Relaxed structures: CdRhF6

In CdRhF6, every Rh atom was replaced by Ru, Ir, Pt or Pb. Each began in the structure of CdRhF6, and the atoms and the lattice relaxed within its symmetry.

CdRhF6 (R-3), spin-polarized, relaxed in HISS (our DFT code):
{"group": "R-3", "cell": {"a": 5.375, "c": 14.298}, "sites": [["Cd", "3a", 0, 0, 0], ["F", "18f", 0.0303, 0.7302, 0.5772], ["Rh", "3b", 0, 0, 0.5]]}

CdRhF6 (R-3), spin-polarized, relaxed in HSE06 (our DFT code):
{"group": "R-3", "cell": {"a": 5.351, "c": 14.343}, "sites": [["Cd", "3a", 0, 0, 0], ["F", "18f", 0.0209, 0.7221, 0.5774], ["Rh", "3b", 0, 0, 0.5]]}

CdRhF6 (R-3), spin-polarized, relaxed in LDA (SIESTA):
{"group": "R-3", "cell": {"a": 4.869, "c": 13.891}, "sites": [["Cd", "3a", 0, 0, 0], ["F", "18f", 0.0058, 0.3796, 0.9127], ["Rh", "3b", 0, 0, 0.5]]}

CdRuF6 (R-3), spin-polarized, relaxed in PBEsol (our DFT code) (doubtful: two programs disagree under PBEsol):
{"group": "R-3", "cell": {"a": 5.215, "c": 14.462}, "sites": [["Cd", "3a", 0, 0, 0], ["F", "18f", 0.0045, 0.3008, 0.5777], ["Ru", "3b", 0, 0, 0.5]]}

CdRuF6 (R-3), spin-polarized, relaxed in LDA (SIESTA):
{"group": "R-3", "cell": {"a": 4.882, "c": 14.053}, "sites": [["Cd", "3a", 0, 0, 0], ["F", "18f", 0.003, 0.6278, 0.9126], ["Ru", "3b", 0, 0, 0.5]]}

CdPtF6 (R-3), relaxed in HSE06 (our DFT code):
{"group": "R-3", "cell": {"a": 5.328, "c": 14.5}, "sites": [["Cd", "3a", 0, 0, 0], ["F", "18f", 0.0154, 0.7132, 0.5775], ["Pt", "3b", 0, 0, 0.5]]}

CdPtF6 (R-3), relaxed in LDA (SIESTA):
{"group": "R-3", "cell": {"a": 4.9, "c": 13.935}, "sites": [["Cd", "3a", 0, 0, 0], ["F", "18f", 0.0088, 0.6289, 0.9133], ["Pt", "3b", 0, 0, 0.5]]}

CdPbF6 (R-3), relaxed in LDA (SIESTA):
{"group": "R-3", "cell": {"a": 4.992, "c": 15.009}, "sites": [["Cd", "3a", 0, 0, 0], ["F", "18f", 0.0106, 0.3125, 0.2483], ["Pb", "3b", 0, 0, 0.5]]}

CdPbF6 (R-3), held on the lattice of CdRhF6, relaxed in r2SCAN (our DFT code):
{"group": "R-3", "cell": {"a": 5.125, "c": 14.444}, "sites": [["Cd", "3a", 0, 0, 0], ["F", "18f", 0.0092, 0.3587, 0.9148], ["Pb", "3b", 0, 0, 0.5]]}

CdPbF6 (R-3), held on the lattice of CdRhF6, relaxed in PBEsol (our DFT code):
{"group": "R-3", "cell": {"a": 5.164, "c": 14.344}, "sites": [["Cd", "3a", 0, 0, 0], ["F", "18f", 0.0083, 0.3569, 0.9152], ["Pb", "3b", 0, 0, 0.5]]}

CdPbF6 (R-3), held on the lattice of CdRhF6, relaxed in HSE06 (our DFT code):
{"group": "R-3", "cell": {"a": 5.355, "c": 14.351}, "sites": [["Cd", "3a", 0, 0, 0], ["F", "18f", 0.0011, 0.3166, 0.4189], ["Pb", "3b", 0, 0, 0.5]]}

CdPbF6 (R-3), held on the lattice of CdRhF6, relaxed in LDA (SIESTA):
{"group": "R-3", "cell": {"a": 4.869, "c": 13.893}, "sites": [["Cd", "3a", 0, 0, 0], ["F", "18f", 0.0129, 0.7212, 0.2497], ["Pb", "3b", 0, 0, 0.5]]}
